Computed properties of Hf4Ti4Si5 (Cmmm)

The starting structure is that of Ti8C5 (R-3m), with half of the Ti replaced by Hf and C replaced by Si in one ordered arrangement.

Method
PBE: plane-wave DFT (VASP), gave the structure
MACE-MPA-0: machine-learned potential, relaxed for itself

Computing times, on virtual CPUs of a shared server
Method | k-points | One run
PBE (VASP) | 6×6×5 | 4.1 min on 2 CPUs
MACE-MPA-0 | n/a | under 1 s on 1 CPU
One run is the wall time to compute the 13-atom cell from scratch, at fixed geometry with those k-points, plus any analysis of its bands, orbitals and charges, which differs between methods.

The density of states is a broadened average over interpolated bands, and can be 20% or more from the value at the Fermi level itself.

Structure
data_Hf4Ti4Si5
_symmetry_space_group_name_H-M 'Cmmm'
_symmetry_Int_Tables_number 65
_cell_length_a 8.094
_cell_length_b 8.774
_cell_length_c 6.752
_cell_angle_alpha 90
_cell_angle_beta 90
_cell_angle_gamma 90
loop_
_atom_site_label
_atom_site_fract_x
_atom_site_fract_y
_atom_site_fract_z
Si1 0.25 0.25 0
Si2 0 0 0.5
Si3 0 0.5 0.5
Si4 0 0 0
Ti1 0.2452 0 0.2539
Hf1 0 0.2539 0.2614

Stability
At 0 K, MACE-MPA-0 finds it unstable, with imaginary vibration at the zone centre (down to 55i cm⁻¹).

Properties
Property | PBE | MACE-MPA-0
Formation energy (eV/atom) | −0.295 | −0.324
Volume per atom (Å³) | 18.44 | 18.29
Bulk modulus (GPa) | n/a | 111
Density of states within 0.4 eV of E_F (states/eV per atom) | 0.84 | n/a

It has no band gap in PBE, and the states at the Fermi level are mainly Ti d and Hf d.